SnGeSi2O8 (P2/m)

The starting structure is that of SiO2 (P4_2/mnm), with 1/4 of the Si replaced by Sn and 1/4 of the Si replaced by Ge in one ordered arrangement.

PBEsol: plane-wave DFT (GPAW), gave the structure
HSE06@PBE: hybrid DFT (GPAW), at the PBEsol geometry
SevenNet-l3i5: machine-learned potential, relaxed for itself

Computing times, on virtual CPUs of a shared server
Method | k-points | One run
PBEsol (GPAW) | 6×9×3 | 3.9 min on 2 CPUs
HSE06@PBE (GPAW) | 4×5×2 | 4 min on 4 CPUs
SevenNet-l3i5 | n/a | under 1 s on 1 CPU
One run is the wall time to compute the 12-atom cell from scratch, at fixed geometry with those k-points, plus any analysis of its bands, orbitals and charges, which differs between methods.

The crystal is monoclinic (P2/m). Its primitive cell in JSON:
{"lattice_angstrom": [[4.3957, 0.0, 0.0001], [0.0, 2.8741, 0.0], [-0.1276, 0.0, 8.8444]], "species": ["O", "O", "O", "O", "O", "O", "O", "O", "Si", "Si", "Ge", "Sn"], "fractional": [[0.7006, 0.0, 0.0985], [0.1858, 0.5, 0.149], [0.2994, 0.0, 0.9015], [0.8142, 0.5, 0.851], [0.7235, 0.0, 0.612], [0.1817, 0.5, 0.671], [0.2765, 0.0, 0.388], [0.8183, 0.5, 0.329], [0.0012, 0.0, 0.7609], [0.9988, 0.0, 0.2391], [0.5, 0.5, 0.0], [0.5, 0.5, 0.5]]}

At 0 K, PBEsol finds no imaginary vibration at the zone centre.

Property | Method and value
Band gap (eV) | PBEsol gives 2.43, HSE06@PBE gives 4.39
Formation energy (eV/atom) | PBEsol gives −2.158, SevenNet-l3i5 gives −2.030
Volume per atom (Å³) | PBEsol gives 9.31, SevenNet-l3i5 gives 9.44
Bulk modulus (GPa) | PBEsol gives 255, SevenNet-l3i5 gives 229
Harmonic-mean electron mass (m_e) | PBEsol gives 0.297
Harmonic-mean hole mass (m_e) | PBEsol gives 1.31

In PBEsol the gap is direct; the valence edge is mainly O p.